Relaxed structures: Sc3RhGaAl2Sn2

Films of Sc3RhGaAl2Sn2 with (010) faces were cut to different thicknesses. Each has the bulk's composition, and bare surfaces. Indices refer to the conventional cell of the ordered crystal (Amm2). On the hexagonal axes of the simpler crystal in which Al and Ga aren't told apart, (010) is of the type {10-10}. The in-plane lattice was held at the bulk's, and all atoms relaxed.

Sc3RhGaAl2Sn2 (Amm2), relaxed in r2SCAN+rVV10:
{"group": "Amm2", "cell": {"a": 4.141, "b": 11.984, "c": 6.975}, "sites": [["Al", "4e", 0.5, 0.1122, 0.7189], ["Ga", "2b", 0.5, 0, 0.3785], ["Rh", "2a", 0, 0, 0.6095], ["Sc", "2a", 0, 0, 0.999], ["Sc", "4d", 0, 0.1961, 0.4076], ["Sn", "4e", 0.5, 0.1672, 0.1047]]}

The (010) surface of Sc3RhGaAl2Sn2 (Amm2), 6.0 Å film, relaxed in r2SCAN:
9
Lattice="6.9996 0 0 0 4.1523 0 0 0 17.6932" pbc="T T F"
Sn 2.755 2.076 6.595
Sc 0.66 0 6.667
Al 5.426 2.076 7.523
Sc 3.419 0 8.847
Rh 6.236 0 8.847
Ga 1.016 2.076 8.847
Al 5.426 2.076 10.17
Sc 0.66 0 11.027
Sn 2.755 2.076 11.098

The (010) surface of Sc3RhGaAl2Sn2 (Amm2), 6.0 Å film, relaxed in PBEsol:
9
Lattice="6.9539 0 0 0 4.1105 0 0 0 17.6932" pbc="T T F"
Sn 2.735 2.055 6.598
Sc 0.642 0 6.669
Al 5.394 2.055 7.517
Sc 3.397 0 8.847
Rh 6.205 0 8.847
Ga 1.021 2.055 8.847
Al 5.394 2.055 10.176
Sc 0.642 0 11.025
Sn 2.735 2.055 11.095

The (010) surface of Sc3RhGaAl2Sn2 (Amm2), 6.0 Å film, relaxed in r2SCAN+rVV10:
9
Lattice="6.9745 0 0 0 4.1413 0 0 0 17.6932" pbc="T T F"
Sn 2.747 2.071 6.599
Sc 0.653 0 6.66
Al 5.408 2.071 7.523
Sc 3.402 0 8.847
Rh 6.221 0 8.847
Ga 1.015 2.071 8.847
Al 5.408 2.071 10.171
Sc 0.653 0 11.033
Sn 2.747 2.071 11.094

The (010) surface of Sc3RhGaAl2Sn2 (Amm2), 12.0 Å film, relaxed in r2SCAN:
18
Lattice="6.9996 0 0 0 4.1523 0 0 0 23.6708" pbc="T T F"
Sn 2.727 2.076 6.649
Sc 0.628 0 6.698
Al 5.459 2.076 7.478
Sc 3.467 0 8.735
Ga 0.911 2.076 8.819
Rh 6.227 0 8.926
Al 5.475 2.076 10.163
Sn 2.783 2.076 10.849
Sc 0.676 0 11.233
Sc 4.176 0 12.438
Sn 6.282 2.076 12.822
Al 1.976 2.076 13.508
Rh 2.727 0 14.745
Sc 6.967 0 14.936
Ga 4.411 2.076 14.852
Al 1.96 2.076 16.193
Sc 4.127 0 16.972
Sn 6.227 2.076 17.021

The (010) surface of Sc3RhGaAl2Sn2 (Amm2), 12.0 Å film, relaxed in PBEsol:
18
Lattice="6.9539 0 0 0 4.1105 0 0 0 23.6708" pbc="T T F"
Sc 0.611 0 6.715
Sn 2.71 2.055 6.659
Al 5.417 2.055 7.49
Sc 3.432 0 8.764
Ga 0.919 2.055 8.829
Rh 6.194 0 8.936
Al 5.438 2.055 10.181
Sn 2.767 2.055 10.85
Sc 0.681 0 11.24
Sc 4.158 0 12.431
Sn 6.244 2.055 12.821
Al 1.961 2.055 13.49
Rh 2.717 0 14.734
Ga 4.396 2.055 14.841
Sc 6.909 0 14.907
Al 1.94 2.055 16.181
Sc 4.088 0 16.956
Sn 6.187 2.055 17.012

The (010) surface of Sc3RhGaAl2Sn2 (Amm2), 12.0 Å film, relaxed in r2SCAN+rVV10:
18
Lattice="6.9745 0 0 0 4.1413 0 0 0 23.6708" pbc="T T F"
Sc 0.619 0 6.7
Sn 2.718 2.071 6.656
Al 5.436 2.071 7.486
Sc 3.447 0 8.746
Ga 0.911 2.071 8.827
Rh 6.208 0 8.936
Al 5.457 2.071 10.17
Sn 2.774 2.071 10.849
Sc 0.68 0 11.242
Sc 4.168 0 12.429
Sn 6.261 2.071 12.822
Al 1.97 2.071 13.501
Rh 2.721 0 14.735
Ga 4.398 2.071 14.844
Sc 6.934 0 14.925
Al 1.949 2.071 16.185
Sc 4.106 0 16.971
Sn 6.205 2.071 17.015

The (010) surface of Sc3RhGaAl2Sn2 (Amm2), 17.9 Å film, relaxed in r2SCAN:
27
Lattice="6.9996 0 0 0 4.1523 0 0 0 29.6485" pbc="T T F"
Sn 2.707 2.076 6.606
Sc 0.601 0 6.664
Al 5.445 2.076 7.442
Sc 3.458 0 8.715
Ga 0.902 2.076 8.79
Rh 6.212 0 8.911
Al 5.464 2.076 10.132
Sn 2.773 2.076 10.824
Sc 0.653 0 11.181
Sc 4.177 0 12.429
Sn 6.289 2.076 12.819
Al 2.004 2.076 13.473
Sc 0.044 0 14.824
Rh 2.769 0 14.824
Ga 4.371 2.076 14.824
Al 2.004 2.076 16.175
Sn 6.289 2.076 16.83
Sc 4.177 0 17.219
Sc 0.653 0 18.468
Sn 2.773 2.076 18.825
Al 5.464 2.076 19.517
Rh 6.212 0 20.738
Sc 3.458 0 20.933
Ga 0.902 2.076 20.859
Al 5.445 2.076 22.207
Sc 0.601 0 22.985
Sn 2.707 2.076 23.042

The (010) surface of Sc3RhGaAl2Sn2 (Amm2), 17.9 Å film, relaxed in PBEsol:
27
Lattice="6.9539 0 0 0 4.1105 0 0 0 29.6485" pbc="T T F"
Sn 2.693 2.055 6.622
Sc 0.58 0 6.696
Al 5.4 2.055 7.471
Sc 3.425 0 8.767
Ga 0.914 2.055 8.812
Rh 6.186 0 8.933
Al 5.428 2.055 10.165
Sn 2.759 2.055 10.84
Sc 0.658 0 11.211
Sc 4.153 0 12.446
Sn 6.246 2.055 12.826
Al 1.983 2.055 13.472
Sc 0.025 0 14.824
Rh 2.75 0 14.824
Ga 4.355 2.055 14.824
Al 1.983 2.055 16.177
Sn 6.246 2.055 16.823
Sc 4.153 0 17.203
Sc 0.658 0 18.438
Sn 2.759 2.055 18.808
Al 5.428 2.055 19.484
Rh 6.186 0 20.716
Ga 0.914 2.055 20.837
Sc 3.425 0 20.882
Al 5.4 2.055 22.177
Sc 0.58 0 22.953
Sn 2.693 2.055 23.027

The (010) surface of Sc3RhGaAl2Sn2 (Amm2), 17.9 Å film, relaxed in r2SCAN+rVV10:
27
Lattice="6.9745 0 0 0 4.1413 0 0 0 29.6485" pbc="T T F"
Sn 2.698 2.071 6.624
Sc 0.592 0 6.677
Al 5.422 2.071 7.46
Sc 3.438 0 8.737
Ga 0.902 2.071 8.807
Rh 6.194 0 8.931
Al 5.445 2.071 10.148
Sn 2.765 2.071 10.835
Sc 0.657 0 11.2
Sc 4.167 0 12.432
Sn 6.267 2.071 12.825
Al 1.996 2.071 13.476
Sc 0.034 0 14.824
Rh 2.76 0 14.824
Ga 4.361 2.071 14.824
Al 1.996 2.071 16.173
Sn 6.267 2.071 16.824
Sc 4.167 0 17.217
Sc 0.657 0 18.448
Sn 2.765 2.071 18.814
Al 5.445 2.071 19.5
Rh 6.194 0 20.718
Ga 0.902 2.071 20.841
Sc 3.438 0 20.911
Al 5.422 2.071 22.189
Sc 0.592 0 22.972
Sn 2.698 2.071 23.025
